Relaxed structures: SiSn

One point defect at a time was put into SiSn: Sn-on-Si antisite; Li interstitial. The perfect cell has 48 atoms. Its lattice was held, and the atoms relaxed.

A neutral Sn-on-Si antisite in SiSn (Fmmm), 48-atom cell, relaxed in r2SCAN:
{"group": "Imm2", "cell": {"a": 10.977, "b": 12.511, "c": 19.921}, "sites": [["Si", "2a", 0, 0, 0.0953], ["Si", "2a", 0, 0, 0.4048], ["Si", "2a", 0, 0, 0.592], ["Si", "2b", 0, 0.5, 0.1577], ["Si", "2b", 0, 0.5, 0.3455], ["Si", "2b", 0, 0.5, 0.656], ["Si", "2b", 0, 0.5, 0.8441], ["Si", "4d", 0, 0.1646, 0.6549], ["Si", "4d", 0, 0.1665, 0.1558], ["Si", "4d", 0, 0.1674, 0.3436], ["Si", "4d", 0, 0.1806, 0.8391], ["Si", "4d", 0, 0.3316, 0.595], ["Si", "4d", 0, 0.333, 0.4069], ["Si", "4d", 0, 0.334, 0.0946], ["Si", "4d", 0, 0.3373, 0.9062], ["Sn", "2a", 0, 0, 0.9043], ["Sn", "4c", 0.1675, 0.5, 0.75], ["Sn", "4c", 0.1678, 0, 0.4986], ["Sn", "4c", 0.1683, 0.5, 0.2519], ["Sn", "4c", 0.1753, 0, 0.0065], ["Sn", "8e", 0.1664, 0.3312, 0.5016], ["Sn", "8e", 0.1669, 0.166, 0.2491], ["Sn", "8e", 0.167, 0.3338, 0.0002], ["Sn", "8e", 0.169, 0.1683, 0.7476]]}

A neutral Sn-on-Si antisite in SiSn (Fmmm), 48-atom cell, relaxed in PBEsol:
{"group": "Imm2", "cell": {"a": 10.971, "b": 12.443, "c": 19.846}, "sites": [["Si", "2a", 0, 0, 0.0951], ["Si", "2a", 0, 0, 0.4046], ["Si", "2a", 0, 0, 0.5917], ["Si", "2b", 0, 0.5, 0.158], ["Si", "2b", 0, 0.5, 0.3456], ["Si", "2b", 0, 0.5, 0.6561], ["Si", "2b", 0, 0.5, 0.8441], ["Si", "4d", 0, 0.1644, 0.6549], ["Si", "4d", 0, 0.1665, 0.1558], ["Si", "4d", 0, 0.1675, 0.3435], ["Si", "4d", 0, 0.181, 0.8388], ["Si", "4d", 0, 0.3316, 0.5951], ["Si", "4d", 0, 0.3329, 0.407], ["Si", "4d", 0, 0.3341, 0.0947], ["Si", "4d", 0, 0.3374, 0.9065], ["Sn", "2a", 0, 0, 0.904], ["Sn", "4c", 0.1668, 0.5, 0.7501], ["Sn", "4c", 0.1673, 0, 0.4984], ["Sn", "4c", 0.1677, 0.5, 0.2521], ["Sn", "4c", 0.1748, 0, 0.0064], ["Sn", "8e", 0.1658, 0.331, 0.5017], ["Sn", "8e", 0.1663, 0.1659, 0.2491], ["Sn", "8e", 0.1665, 0.3338, 0.0004], ["Sn", "8e", 0.1686, 0.1683, 0.7474]]}

A neutral Li interstitial in SiSn (Fmmm), 48-atom cell, relaxed in r2SCAN:
{"group": "I222", "cell": {"a": 10.977, "b": 12.511, "c": 19.921}, "sites": [["Li", "2d", 0, 0.5, 0], ["Si", "8k", 0.2479, 0.0822, 0.7209], ["Si", "8k", 0.2483, 0.4166, 0.0314], ["Si", "8k", 0.2485, 0.2503, 0.2814], ["Si", "8k", 0.2493, 0.2501, 0.9697], ["Si", "8k", 0.2496, 0.0831, 0.0308], ["Si", "8k", 0.2496, 0.4149, 0.7186], ["Sn", "8k", 0.0819, 0.2498, 0.3762], ["Sn", "8k", 0.082, 0.4146, 0.1294], ["Sn", "8k", 0.0823, 0.4166, 0.6244], ["Sn", "8k", 0.0827, 0.0831, 0.1249], ["Sn", "8k", 0.0831, 0.0829, 0.6253], ["Sn", "8k", 0.0835, 0.2484, 0.8748]]}

A neutral Li interstitial in SiSn (Fmmm), 48-atom cell, relaxed in PBEsol:
{"group": "I222", "cell": {"a": 10.971, "b": 12.443, "c": 19.846}, "sites": [["Li", "2d", 0, 0.5, 0], ["Si", "8k", 0.2476, 0.4168, 0.0316], ["Si", "8k", 0.2477, 0.0819, 0.7212], ["Si", "8k", 0.2484, 0.2506, 0.2816], ["Si", "8k", 0.2491, 0.2502, 0.97], ["Si", "8k", 0.2494, 0.4144, 0.7187], ["Si", "8k", 0.2496, 0.0831, 0.0308], ["Sn", "8k", 0.0823, 0.2496, 0.3765], ["Sn", "8k", 0.0823, 0.4145, 0.1297], ["Sn", "8k", 0.0827, 0.4166, 0.6244], ["Sn", "8k", 0.0831, 0.083, 0.125], ["Sn", "8k", 0.0838, 0.0828, 0.6253], ["Sn", "8k", 0.0839, 0.2483, 0.875]]}
